Relaxed structures from a DFT study of Al on Hf's site in HfO2 (P42/nmc)

They can include metastable forms and reference structures, such as a clean host or a free molecule. Learned potentials proposed many of the starting structures, and made any amorphous part.

A periodic cell (AlHf19O40, charge +1), relaxed in HSE06:
60
Lattice="3.5764 7.1528 -5.2019 3.5764 7.1528 5.2019 7.1528 -3.5764 -5.2019" pbc="T T T"
O 9.915 2.901 -8.059
O 7.924 4.43 -7.592
Hf 6.177 4.475 -6.523
Hf 9.661 4.5 -6.496
O 6.277 2.72 -5.506
O 6.233 6.243 -5.515
O 9.889 6.298 -5.478
O 13.461 9.789 -5.494
O 9.867 2.693 -5.434
O 8.021 0.983 -5.044
O 4.45 4.412 -5.036
O 8.094 4.518 -4.98
O 11.727 8.036 -5.002
O 8.003 8.073 -4.946
Hf 8.008 -0.773 -4.043
Hf 4.443 6.145 -4.016
Hf 4.451 2.676 -3.932
Hf 8.005 2.724 -3.92
Hf 7.963 6.306 -3.867
Hf 11.593 6.351 -3.872
Hf 7.95 9.819 -3.886
Hf 11.622 9.853 -3.932
O 6.159 9.983 -2.955
O 6.346 -1.198 -2.909
O 2.679 2.566 -2.906
O 9.783 2.63 -2.861
O 6.234 2.771 -2.889
O 6.166 6.128 -2.934
O 9.798 6.459 -2.918
O 9.785 9.712 -2.922
O 7.929 0.897 -2.42
O 4.388 4.448 -2.414
O 8.077 4.53 -2.368
O 11.706 8.09 -2.427
O 8.026 11.615 -2.412
O 4.527 0.791 -2.34
O 7.865 8.06 -2.273
Hf 2.666 0.903 -1.353
Hf 6.225 4.551 -1.375
Hf 9.808 8.071 -1.377
Hf 6.175 11.49 -1.364
Hf 6.253 0.945 -1.263
Hf 9.793 4.419 -1.265
Hf 2.692 4.523 -1.299
O 4.69 8.006 -1.146
Al 6.644 8.011 -0.947
O 2.653 2.724 -0.328
O 6.362 2.708 -0.293
O 6.429 6.313 -0.283
O 9.931 6.26 -0.342
O 6.381 9.711 -0.308
O 4.524 4.464 0.2
O 8.142 4.463 0.247
O 4.498 8.034 0.304
O 8.172 8.02 0.272
O 0.974 0.886 0.424
Hf 4.407 6.15 1.34
Hf 8.039 6.214 1.306
O 6.221 6.291 2.307
O 4.394 8.068 2.85

A periodic cell (AlHf19O40, net moment 1 μB), relaxed in HSE06:
60
Lattice="3.5764 7.1528 -5.2019 3.5764 7.1528 5.2019 7.1528 -3.5764 -5.2019" pbc="T T T"
O 9.881 2.83 -8.06
O 7.981 4.425 -7.555
Hf 6.237 4.471 -6.52
Hf 9.802 4.501 -6.463
O 6.277 2.718 -5.502
O 9.82 2.659 -5.461
O 6.245 6.24 -5.516
O 9.823 6.34 -5.486
O 13.458 9.817 -5.472
O 8.005 0.953 -4.999
O 4.414 4.404 -5.006
O 8.116 4.508 -4.957
O 11.735 8.033 -4.972
O 7.99 8.088 -4.936
O 4.58 8.034 -4.668
Hf 8.031 -0.785 -3.969
Hf 4.448 6.136 -3.956
Hf 4.451 2.646 -3.932
Hf 8.031 2.721 -3.91
Hf 7.998 6.305 -3.896
Hf 11.591 6.294 -3.906
Hf 11.626 9.841 -3.903
Hf 8.001 9.867 -3.908
O 6.22 6.019 -2.967
O 6.227 10.072 -2.972
O 6.308 -1.11 -2.889
O 2.664 2.566 -2.924
O 9.815 2.618 -2.871
O 6.235 2.748 -2.889
O 9.797 6.403 -2.898
O 9.794 9.713 -2.902
O 7.962 0.899 -2.375
O 4.388 4.439 -2.376
O 11.663 8.073 -2.391
O 8.083 11.645 -2.378
O 4.517 0.848 -2.341
O 8.083 4.461 -2.343
O 7.853 8.038 -2.275
O 4.742 8.03 -1.783
Hf 6.227 4.558 -1.352
Hf 2.689 0.906 -1.323
Hf 6.255 0.962 -1.282
Hf 9.786 4.423 -1.263
Hf 2.65 4.508 -1.31
Hf 9.771 8.047 -1.349
Hf 6.235 11.516 -1.348
Al 6.486 8.023 -1.079
O 2.658 2.724 -0.326
O 6.32 2.702 -0.274
O 9.925 6.229 -0.31
O 6.336 6.374 -0.314
O 6.329 9.675 -0.332
O 4.546 4.497 0.222
O 8.068 4.474 0.258
O 8.212 8.013 0.279
O 4.278 8.056 0.35
Hf 4.447 6.238 1.308
Hf 8.061 6.234 1.303
O 6.259 6.32 2.291
O 4.42 8.044 2.965

A periodic cell (AlHf19O40, charge -1), relaxed in HSE06:
60
Lattice="3.5764 7.1528 -5.2019 3.5764 7.1528 5.2019 7.1528 -3.5764 -5.2019" pbc="T T T"
O 9.867 2.779 -8.071
O 8.036 4.433 -7.547
Hf 6.313 4.463 -6.505
Hf 9.941 4.483 -6.499
O 9.823 2.639 -5.48
O 6.283 2.728 -5.481
O 6.267 6.239 -5.514
O 9.797 6.321 -5.501
O 13.376 9.833 -5.458
O 8.005 0.891 -4.931
O 4.359 4.438 -4.933
O 8.101 4.475 -4.93
O 11.698 8.023 -4.931
O 7.994 8.076 -4.892
Hf 8.065 -0.895 -3.913
Hf 4.475 2.666 -3.902
Hf 8.046 2.684 -3.903
Hf 4.475 6.224 -3.902
Hf 8.032 6.262 -3.916
Hf 11.59 6.259 -3.906
Hf 11.626 9.843 -3.902
Hf 8.046 9.873 -3.903
O 6.25 5.98 -2.978
O 6.269 10.111 -2.977
O 6.295 -1.046 -2.886
O 2.665 2.587 -2.923
O 9.841 2.607 -2.867
O 6.254 2.738 -2.867
O 9.801 6.396 -2.883
O 9.81 9.73 -2.868
O 4.51 0.872 -2.298
O 7.991 0.901 -2.318
O 4.404 4.431 -2.313
O 8.101 4.453 -2.319
O 11.64 8.07 -2.342
O 8.119 11.645 -2.312
O 7.837 8.042 -2.24
O 4.686 8.052 -2.247
Hf 2.686 0.895 -1.317
Hf 6.266 0.959 -1.269
Hf 9.829 4.418 -1.276
Hf 2.634 4.482 -1.298
Hf 6.25 4.578 -1.312
Hf 9.733 8.039 -1.301
Al 6.259 8.051 -1.298
Hf 6.266 11.526 -1.318
O 6.249 6.464 -0.373
O 6.266 9.638 -0.372
O 2.686 2.702 -0.314
O 6.295 2.695 -0.254
O 9.879 6.201 -0.298
O 0.955 0.866 0.305
O 4.586 4.507 0.273
O 7.971 4.506 0.269
O 8.318 8.039 0.362
O 4.205 8.064 0.359
Hf 4.465 6.285 1.295
Hf 8.083 6.271 1.302
O 6.276 6.337 2.279
O 4.436 8.046 2.902

A periodic cell (AlHf19O40, charge +1), relaxed in DD-RSH-CAM:
60
Lattice="3.5764 7.1528 -5.2019 3.5764 7.1528 5.2019 7.1528 -3.5764 -5.2019" pbc="T T T"
O 9.913 2.898 -8.057
O 7.927 4.431 -7.586
Hf 6.178 4.476 -6.523
Hf 9.658 4.499 -6.494
O 6.274 2.715 -5.512
O 6.228 6.249 -5.522
O 9.89 6.293 -5.485
O 13.458 9.788 -5.493
O 9.864 2.699 -5.442
O 8.018 0.98 -5.039
O 4.453 4.416 -5.032
O 8.093 4.517 -4.978
O 11.73 8.035 -4.998
O 8.001 8.072 -4.935
Hf 8.007 -0.775 -4.044
Hf 4.443 6.15 -4.017
Hf 4.451 2.681 -3.935
Hf 8.004 2.721 -3.924
Hf 7.962 6.302 -3.872
Hf 11.588 6.353 -3.874
Hf 7.953 9.825 -3.89
Hf 11.622 9.849 -3.927
O 6.162 10.007 -2.966
O 6.344 -1.199 -2.906
O 2.675 2.562 -2.916
O 9.783 2.627 -2.868
O 6.233 2.775 -2.895
O 6.169 6.104 -2.944
O 9.795 6.461 -2.921
O 9.783 9.711 -2.924
O 7.932 0.898 -2.41
O 4.386 4.447 -2.406
O 8.076 4.527 -2.363
O 11.701 8.086 -2.424
O 8.027 11.618 -2.41
O 4.524 0.794 -2.336
O 7.862 8.056 -2.26
Hf 2.668 0.901 -1.358
Hf 6.226 4.551 -1.377
Hf 9.804 8.071 -1.381
Hf 6.182 11.493 -1.367
Hf 6.253 0.946 -1.26
Hf 9.794 4.419 -1.265
Hf 2.684 4.523 -1.294
O 4.698 8.008 -1.118
Al 6.653 8.014 -0.931
O 2.651 2.717 -0.336
O 6.365 2.712 -0.295
O 6.446 6.314 -0.293
O 9.928 6.261 -0.343
O 6.397 9.714 -0.317
O 4.524 4.465 0.2
O 8.145 4.46 0.253
O 4.499 8.035 0.302
O 8.169 8.02 0.28
O 0.967 0.889 0.421
Hf 4.403 6.15 1.338
Hf 8.038 6.213 1.307
O 6.22 6.291 2.297
O 4.396 8.063 2.853

A periodic cell (AlHf19O40, net moment 1 μB), relaxed in DD-RSH-CAM:
60
Lattice="3.5764 7.1528 -5.2019 3.5764 7.1528 5.2019 7.1528 -3.5764 -5.2019" pbc="T T T"
O 9.884 2.831 -8.063
O 7.983 4.427 -7.55
Hf 6.237 4.47 -6.52
Hf 9.795 4.503 -6.455
O 6.275 2.717 -5.507
O 9.813 2.663 -5.467
O 6.24 6.241 -5.522
O 9.816 6.342 -5.49
O 13.455 9.81 -5.474
O 7.996 0.953 -4.999
O 4.409 4.401 -5.007
O 8.126 4.509 -4.952
O 11.733 8.027 -4.973
O 7.98 8.092 -4.926
O 4.585 8.035 -4.658
Hf 8.03 -0.784 -3.973
Hf 4.45 6.135 -3.964
Hf 4.452 2.644 -3.932
Hf 8.03 2.721 -3.915
Hf 7.996 6.305 -3.898
Hf 11.584 6.287 -3.902
Hf 11.628 9.836 -3.902
Hf 8 9.878 -3.914
O 6.219 6.01 -2.973
O 6.227 10.083 -2.98
O 6.312 -1.117 -2.888
O 2.66 2.56 -2.931
O 9.812 2.621 -2.874
O 6.235 2.749 -2.896
O 9.796 6.405 -2.897
O 9.793 9.716 -2.907
O 7.964 0.901 -2.373
O 4.384 4.439 -2.378
O 11.661 8.085 -2.388
O 8.079 11.634 -2.373
O 4.515 0.848 -2.334
O 8.077 4.464 -2.338
O 7.863 8.031 -2.266
O 4.765 8.029 -1.78
Hf 6.223 4.562 -1.357
Hf 6.236 11.509 -1.352
Hf 2.693 0.905 -1.32
Hf 6.256 0.966 -1.284
Hf 9.784 4.419 -1.265
Hf 2.647 4.512 -1.311
Hf 9.778 8.05 -1.348
Al 6.514 8.021 -1.07
O 2.655 2.726 -0.333
O 6.321 2.708 -0.281
O 9.926 6.227 -0.312
O 6.35 6.378 -0.32
O 6.342 9.667 -0.336
O 4.55 4.507 0.219
O 8.072 4.473 0.262
O 8.213 8.01 0.285
O 4.256 8.057 0.372
Hf 4.438 6.246 1.312
Hf 8.062 6.23 1.309
O 6.255 6.32 2.284
O 4.423 8.04 2.977

A periodic cell (AlHf19O40, charge -1), relaxed in DD-RSH-CAM:
60
Lattice="3.5764 7.1528 -5.2019 3.5764 7.1528 5.2019 7.1528 -3.5764 -5.2019" pbc="T T T"
O 9.868 2.78 -8.076
O 8.036 4.431 -7.539
Hf 6.309 4.462 -6.511
Hf 9.943 4.485 -6.504
O 9.823 2.642 -5.486
O 6.282 2.726 -5.486
O 6.266 6.238 -5.52
O 9.799 6.319 -5.504
O 13.375 9.833 -5.463
O 8.006 0.893 -4.926
O 4.354 4.436 -4.926
O 8.098 4.474 -4.926
O 11.703 8.02 -4.929
O 7.993 8.077 -4.886
Hf 8.067 -0.894 -3.912
Hf 4.478 2.665 -3.902
Hf 8.045 2.683 -3.899
Hf 4.475 6.223 -3.903
Hf 8.028 6.26 -3.913
Hf 11.587 6.259 -3.9
Hf 11.626 9.841 -3.899
Hf 8.045 9.879 -3.899
O 6.25 5.97 -2.985
O 6.269 10.119 -2.985
O 6.299 -1.046 -2.891
O 2.665 2.589 -2.931
O 9.839 2.612 -2.874
O 6.253 2.737 -2.872
O 9.796 6.398 -2.888
O 9.808 9.729 -2.875
O 4.507 0.875 -2.292
O 7.994 0.902 -2.312
O 4.404 4.435 -2.307
O 8.101 4.452 -2.313
O 11.639 8.073 -2.338
O 8.117 11.645 -2.307
O 4.696 8.049 -2.233
O 7.829 8.041 -2.228
Hf 2.682 0.895 -1.318
Hf 6.269 0.955 -1.273
Hf 9.828 4.419 -1.275
Hf 2.634 4.482 -1.305
Hf 6.251 4.58 -1.316
Hf 9.731 8.039 -1.303
Al 6.261 8.05 -1.3
Hf 6.27 11.521 -1.321
O 6.25 6.474 -0.382
O 6.265 9.626 -0.382
O 2.687 2.704 -0.319
O 6.296 2.692 -0.26
O 9.877 6.203 -0.303
O 0.958 0.867 0.314
O 4.59 4.512 0.274
O 7.967 4.506 0.273
O 8.326 8.038 0.369
O 4.194 8.062 0.369
Hf 4.464 6.284 1.302
Hf 8.088 6.269 1.304
O 6.279 6.337 2.272
O 4.436 8.047 2.908
